Relaxed structures: KZrF5

Biaxial strain was applied to KZrF5 in the (001) plane. Positive strain is tensile. Indices refer to the conventional cell of the ordered crystal (Immm). The atoms and the rest of the lattice relaxed, so that the only stress is the imposed one.

KZrF5 (Immm), relaxed in SG4 (VASP):
{"group": "Immm", "cell": {"a": 4.186, "b": 7.552, "c": 9.163}, "sites": [["F", "2d", 0, 0.5, 0], ["F", "4h", 0, 0.2642, 0.5], ["F", "4i", 0, 0, 0.2848], ["K", "2a", 0, 0, 0], ["Zr", "2c", 0, 0, 0.5]]}

KZrF5 (Immm), relaxed in r2SCAN+SOC (our DFT code):
{"group": "Immm", "cell": {"a": 4.188, "b": 7.417, "c": 9.117}, "sites": [["F", "2d", 0, 0.5, 0], ["F", "4h", 0, 0.269, 0.5], ["F", "4i", 0, 0, 0.2837], ["K", "2a", 0, 0, 0], ["Zr", "2c", 0, 0, 0.5]]}

KZrF5 (Immm), relaxed in LDA (SIESTA):
{"group": "Immm", "cell": {"a": 4.133, "b": 7.08, "c": 8.881}, "sites": [["F", "2d", 0, 0.5, 0], ["F", "4h", 0, 0.2798, 0.5], ["F", "4i", 0, 0, 0.2797], ["K", "2a", 0, 0, 0], ["Zr", "2c", 0, 0, 0.5]]}

KZrF5 (Immm), -0.5% biaxial strain in the (001) plane, relaxed in r2SCAN (our DFT code):
{"group": "Immm", "cell": {"a": 4.167, "b": 7.38, "c": 9.121}, "sites": [["F", "2d", 0, 0.5, 0], ["F", "4h", 0, 0.2703, 0.5], ["F", "4i", 0, 0, 0.2837], ["K", "2a", 0, 0, 0], ["Zr", "2c", 0, 0, 0.5]]}

KZrF5 (Immm), -0.5% biaxial strain in the (001) plane, relaxed in PBEsol (our DFT code):
{"group": "Immm", "cell": {"a": 4.155, "b": 7.418, "c": 9.108}, "sites": [["F", "2d", 0, 0.5, 0], ["F", "4h", 0, 0.2684, 0.5], ["F", "4i", 0, 0, 0.2839], ["K", "2a", 0, 0, 0], ["Zr", "2c", 0, 0, 0.5]]}

KZrF5 (Immm), -0.5% biaxial strain in the (001) plane, relaxed in SG4 (VASP):
{"group": "Immm", "cell": {"a": 4.165, "b": 7.515, "c": 9.168}, "sites": [["F", "2d", 0, 0.5, 0], ["F", "4h", 0, 0.2655, 0.5], ["F", "4i", 0, 0, 0.2849], ["K", "2a", 0, 0, 0], ["Zr", "2c", 0, 0, 0.5]]}

KZrF5 (Immm), -0.5% biaxial strain in the (001) plane, relaxed in r2SCAN+SOC (our DFT code):
{"group": "Immm", "cell": {"a": 4.167, "b": 7.38, "c": 9.121}, "sites": [["F", "2d", 0, 0.5, 0], ["F", "4h", 0, 0.2702, 0.5], ["F", "4i", 0, 0, 0.2838], ["K", "2a", 0, 0, 0], ["Zr", "2c", 0, 0, 0.5]]}

KZrF5 (Immm), -0.5% biaxial strain in the (001) plane, relaxed in LDA (SIESTA):
{"group": "Immm", "cell": {"a": 4.113, "b": 7.044, "c": 8.885}, "sites": [["F", "2d", 0, 0.5, 0], ["F", "4h", 0, 0.2811, 0.5], ["F", "4i", 0, 0, 0.2797], ["K", "2a", 0, 0, 0], ["Zr", "2c", 0, 0, 0.5]]}

KZrF5 (Immm), -1% biaxial strain in the (001) plane, relaxed in r2SCAN (our DFT code):
{"group": "Immm", "cell": {"a": 4.146, "b": 7.343, "c": 9.124}, "sites": [["F", "2d", 0, 0.5, 0], ["F", "4h", 0, 0.2715, 0.5], ["F", "4i", 0, 0, 0.2838], ["K", "2a", 0, 0, 0], ["Zr", "2c", 0, 0, 0.5]]}

KZrF5 (Immm), -1% biaxial strain in the (001) plane, relaxed in PBEsol (our DFT code):
{"group": "Immm", "cell": {"a": 4.134, "b": 7.381, "c": 9.113}, "sites": [["F", "2d", 0, 0.5, 0], ["F", "4h", 0, 0.2697, 0.5], ["F", "4i", 0, 0, 0.284], ["K", "2a", 0, 0, 0], ["Zr", "2c", 0, 0, 0.5]]}

KZrF5 (Immm), -1% biaxial strain in the (001) plane, relaxed in SG4 (VASP):
{"group": "Immm", "cell": {"a": 4.144, "b": 7.477, "c": 9.173}, "sites": [["F", "2d", 0, 0.5, 0], ["F", "4h", 0, 0.2668, 0.5], ["F", "4i", 0, 0, 0.285], ["K", "2a", 0, 0, 0], ["Zr", "2c", 0, 0, 0.5]]}

KZrF5 (Immm), -1% biaxial strain in the (001) plane, relaxed in r2SCAN+SOC (our DFT code):
{"group": "Immm", "cell": {"a": 4.146, "b": 7.343, "c": 9.124}, "sites": [["F", "2d", 0, 0.5, 0], ["F", "4h", 0, 0.2715, 0.5], ["F", "4i", 0, 0, 0.2838], ["K", "2a", 0, 0, 0], ["Zr", "2c", 0, 0, 0.5]]}

KZrF5 (Immm), -1% biaxial strain in the (001) plane, relaxed in LDA (SIESTA):
{"group": "Immm", "cell": {"a": 4.092, "b": 7.009, "c": 8.889}, "sites": [["F", "2d", 0, 0.5, 0], ["F", "4h", 0, 0.2823, 0.5], ["F", "4i", 0, 0, 0.2798], ["K", "2a", 0, 0, 0], ["Zr", "2c", 0, 0, 0.5]]}

KZrF5 (Immm), -1.5% biaxial strain in the (001) plane, relaxed in r2SCAN (our DFT code):
{"group": "Immm", "cell": {"a": 4.125, "b": 7.305, "c": 9.127}, "sites": [["F", "2d", 0, 0.5, 0], ["F", "4h", 0, 0.2728, 0.5], ["F", "4i", 0, 0, 0.2838], ["K", "2a", 0, 0, 0], ["Zr", "2c", 0, 0, 0.5]]}

KZrF5 (Immm), -1.5% biaxial strain in the (001) plane, relaxed in PBEsol (our DFT code):
{"group": "Immm", "cell": {"a": 4.113, "b": 7.343, "c": 9.118}, "sites": [["F", "2d", 0, 0.5, 0], ["F", "4h", 0, 0.271, 0.5], ["F", "4i", 0, 0, 0.2841], ["K", "2a", 0, 0, 0], ["Zr", "2c", 0, 0, 0.5]]}

KZrF5 (Immm), -1.5% biaxial strain in the (001) plane, relaxed in SG4 (VASP):
{"group": "Immm", "cell": {"a": 4.123, "b": 7.439, "c": 9.179}, "sites": [["F", "2d", 0, 0.5, 0], ["F", "4h", 0, 0.268, 0.5], ["F", "4i", 0, 0, 0.2851], ["K", "2a", 0, 0, 0], ["Zr", "2c", 0, 0, 0.5]]}

KZrF5 (Immm), -1.5% biaxial strain in the (001) plane, relaxed in r2SCAN+SOC (our DFT code):
{"group": "Immm", "cell": {"a": 4.125, "b": 7.306, "c": 9.127}, "sites": [["F", "2d", 0, 0.5, 0], ["F", "4h", 0, 0.2728, 0.5], ["F", "4i", 0, 0, 0.2838], ["K", "2a", 0, 0, 0], ["Zr", "2c", 0, 0, 0.5]]}

KZrF5 (Immm), -1.5% biaxial strain in the (001) plane, relaxed in LDA (SIESTA):
{"group": "Immm", "cell": {"a": 4.072, "b": 6.973, "c": 8.891}, "sites": [["F", "2d", 0, 0.5, 0], ["F", "4h", 0, 0.2836, 0.5], ["F", "4i", 0, 0, 0.2798], ["K", "2a", 0, 0, 0], ["Zr", "2c", 0, 0, 0.5]]}

KZrF5 (Immm), -1.5% biaxial strain in the (001) plane, other dimensions held, relaxed in r2SCAN (our DFT code):
{"group": "Immm", "cell": {"a": 4.125, "b": 7.305, "c": 9.118}, "sites": [["F", "2d", 0, 0.5, 0], ["F", "4h", 0, 0.2728, 0.5], ["F", "4i", 0, 0, 0.2836], ["K", "2a", 0, 0, 0], ["Zr", "2c", 0, 0, 0.5]]}

KZrF5 (Immm), -1.5% biaxial strain in the (001) plane, other dimensions held, relaxed in PBEsol (our DFT code):
{"group": "Immm", "cell": {"a": 4.113, "b": 7.343, "c": 9.103}, "sites": [["F", "2d", 0, 0.5, 0], ["F", "4h", 0, 0.271, 0.5], ["F", "4i", 0, 0, 0.2838], ["K", "2a", 0, 0, 0], ["Zr", "2c", 0, 0, 0.5]]}

KZrF5 (Immm), -1.5% biaxial strain in the (001) plane, other dimensions held, relaxed in SG4 (VASP):
{"group": "Immm", "cell": {"a": 4.123, "b": 7.439, "c": 9.163}, "sites": [["F", "2d", 0, 0.5, 0], ["F", "4h", 0, 0.268, 0.5], ["F", "4i", 0, 0, 0.2848], ["K", "2a", 0, 0, 0], ["Zr", "2c", 0, 0, 0.5]]}

KZrF5 (Immm), -1.5% biaxial strain in the (001) plane, other dimensions held, relaxed in r2SCAN+SOC (our DFT code):
{"group": "Immm", "cell": {"a": 4.125, "b": 7.306, "c": 9.117}, "sites": [["F", "2d", 0, 0.5, 0], ["F", "4h", 0, 0.2728, 0.5], ["F", "4i", 0, 0, 0.2836], ["K", "2a", 0, 0, 0], ["Zr", "2c", 0, 0, 0.5]]}

KZrF5 (Immm), -1.5% biaxial strain in the (001) plane, other dimensions held, relaxed in LDA (SIESTA):
{"group": "Immm", "cell": {"a": 4.072, "b": 6.973, "c": 8.882}, "sites": [["F", "2d", 0, 0.5, 0], ["F", "4h", 0, 0.2836, 0.5], ["F", "4i", 0, 0, 0.2796], ["K", "2a", 0, 0, 0], ["Zr", "2c", 0, 0, 0.5]]}
